Relaxed structures: Sr3PtIn3Sn2

A uniaxial stress strained Sr3PtIn3Sn2 along [0001]. Positive strain is tensile. Indices refer to the conventional cell of the ordered crystal (P-62m). The atoms and the rest of the lattice relaxed, so that the only stress is the imposed one.

Sr3PtIn3Sn2 (P-62m), relaxed in PBEsol (VASP):
{"group": "P-62m", "cell": {"a": 7.737, "c": 4.666}, "sites": [["In", "3g", 0, 0.7699, 0.5], ["Pt", "1a", 0, 0, 0], ["Sn", "2d", "1/3", "2/3", 0.5], ["Sr", "3f", 0, 0.4047, 0]]}

Sr3PtIn3Sn2 (P-62m), -1% uniaxial strain along [0001], relaxed in r2SCAN (VASP):
{"group": "P-62m", "cell": {"a": 7.84, "c": 4.683}, "sites": [["In", "3g", 0, 0.7706, 0.5], ["Pt", "1a", 0, 0, 0], ["Sn", "2d", "1/3", "2/3", 0.5], ["Sr", "3f", 0, 0.4042, 0]]}

Sr3PtIn3Sn2 (P-62m), -1% uniaxial strain along [0001], relaxed in PBEsol (VASP):
{"group": "P-62m", "cell": {"a": 7.758, "c": 4.619}, "sites": [["In", "3g", 0, 0.7698, 0.5], ["Pt", "1a", 0, 0, 0], ["Sn", "2d", "1/3", "2/3", 0.5], ["Sr", "3f", 0, 0.4047, 0]]}

Sr3PtIn3Sn2 (P-62m), -0.5% uniaxial strain along [0001], relaxed in r2SCAN (VASP):
{"group": "P-62m", "cell": {"a": 7.829, "c": 4.706}, "sites": [["In", "3g", 0, 0.7707, 0.5], ["Pt", "1a", 0, 0, 0], ["Sn", "2d", "1/3", "2/3", 0.5], ["Sr", "3f", 0, 0.4042, 0]]}

Sr3PtIn3Sn2 (P-62m), -0.5% uniaxial strain along [0001], relaxed in PBEsol (VASP):
{"group": "P-62m", "cell": {"a": 7.748, "c": 4.643}, "sites": [["In", "3g", 0, 0.7699, 0.5], ["Pt", "1a", 0, 0, 0], ["Sn", "2d", "1/3", "2/3", 0.5], ["Sr", "3f", 0, 0.4047, 0]]}

Sr3PtIn3Sn2 (P-62m), +0.5% uniaxial strain along [0001], relaxed in r2SCAN (VASP):
{"group": "P-62m", "cell": {"a": 7.808, "c": 4.754}, "sites": [["In", "3g", 0, 0.7707, 0.5], ["Pt", "1a", 0, 0, 0], ["Sn", "2d", "1/3", "2/3", 0.5], ["Sr", "3f", 0, 0.404, 0]]}

Sr3PtIn3Sn2 (P-62m), +0.5% uniaxial strain along [0001], relaxed in PBEsol (VASP):
{"group": "P-62m", "cell": {"a": 7.727, "c": 4.689}, "sites": [["In", "3g", 0, 0.77, 0.5], ["Pt", "1a", 0, 0, 0], ["Sn", "2d", "1/3", "2/3", 0.5], ["Sr", "3f", 0, 0.4046, 0]]}

Sr3PtIn3Sn2 (P-62m), +1% uniaxial strain along [0001], relaxed in r2SCAN (VASP):
{"group": "P-62m", "cell": {"a": 7.798, "c": 4.777}, "sites": [["In", "3g", 0, 0.7707, 0.5], ["Pt", "1a", 0, 0, 0], ["Sn", "2d", "1/3", "2/3", 0.5], ["Sr", "3f", 0, 0.4039, 0]]}

Sr3PtIn3Sn2 (P-62m), +1% uniaxial strain along [0001], relaxed in PBEsol (VASP):
{"group": "P-62m", "cell": {"a": 7.716, "c": 4.713}, "sites": [["In", "3g", 0, 0.77, 0.5], ["Pt", "1a", 0, 0, 0], ["Sn", "2d", "1/3", "2/3", 0.5], ["Sr", "3f", 0, 0.4046, 0]]}

Sr3PtIn3Sn2 (P-62m), +1% uniaxial strain along [0001], other dimensions held, relaxed in r2SCAN (VASP):
{"group": "P-62m", "cell": {"a": 7.821, "c": 4.777}, "sites": [["In", "3g", 0, 0.771, 0.5], ["Pt", "1a", 0, 0, 0], ["Sn", "2d", "1/3", "2/3", 0.5], ["Sr", "3f", 0, 0.4035, 0]]}

Sr3PtIn3Sn2 (P-62m), +1% uniaxial strain along [0001], other dimensions held, relaxed in PBEsol (VASP):
{"group": "P-62m", "cell": {"a": 7.737, "c": 4.713}, "sites": [["In", "3g", 0, 0.7702, 0.5], ["Pt", "1a", 0, 0, 0], ["Sn", "2d", "1/3", "2/3", 0.5], ["Sr", "3f", 0, 0.4042, 0]]}
